Relaxed structures: LaNdCuO4

A uniaxial stress strained LaNdCuO4 along [110]. Positive strain is tensile. The atoms and the rest of the lattice relaxed, so that the only stress is the imposed one.

LaNdCuO4 (I4mm), spin-polarized, relaxed in PBE (VASP):
{"group": "I4mm", "cell": {"a": 3.985, "c": 12.274}, "sites": [["Cu", "2a", 0, 0, 0.0039], ["La", "2a", 0, 0, 0.3536], ["Nd", "2a", 0, 0, 0.6477], ["O", "4b", 0, 0.5, 0.0026], ["O", "4b", 0, 0.5, 0.2448]]}

LaNdCuO4 (I4mm), -0.8% uniaxial strain along [110], spin-polarized, relaxed in PBE (VASP):
{"group": "Fmm2", "cell": {"a": 5.591, "b": 5.642, "c": 12.324}, "sites": [["Cu", "4a", 0, 0, 0.9959], ["La", "4a", 0, 0, 0.6472], ["Nd", "4a", 0, 0, 0.3529], ["O", "8b", 0.25, 0.25, 0.2549], ["O", "8b", 0.25, 0.25, 0.4971]]}

LaNdCuO4 (I4mm), -1.6% uniaxial strain along [110], spin-polarized, relaxed in PBE (VASP):
{"group": "Fmm2", "cell": {"a": 5.546, "b": 5.653, "c": 12.347}, "sites": [["Cu", "4a", 0, 0, 0.9959], ["La", "4a", 0, 0, 0.6471], ["Nd", "4a", 0, 0, 0.3531], ["O", "8b", 0.25, 0.25, 0.2549], ["O", "8b", 0.25, 0.25, 0.497]]}

LaNdCuO4 (I4mm), -2.4% uniaxial strain along [110], spin-polarized, relaxed in PBE (VASP):
{"group": "Fmm2", "cell": {"a": 5.501, "b": 5.665, "c": 12.37}, "sites": [["Cu", "4a", 0, 0, 0.9959], ["La", "4a", 0, 0, 0.6471], ["Nd", "4a", 0, 0, 0.3533], ["O", "8b", 0.25, 0.25, 0.2549], ["O", "8b", 0.25, 0.25, 0.4969]]}

LaNdCuO4 (I4mm), -2.4% uniaxial strain along [110], other dimensions held, spin-polarized, relaxed in PBE (VASP):
{"group": "Fmm2", "cell": {"a": 5.501, "b": 5.636, "c": 12.274}, "sites": [["Cu", "4a", 0, 0, 0.9958], ["La", "4a", 0, 0, 0.6467], ["Nd", "4a", 0, 0, 0.3535], ["O", "8b", 0.25, 0.25, 0.255], ["O", "8b", 0.25, 0.25, 0.497]]}
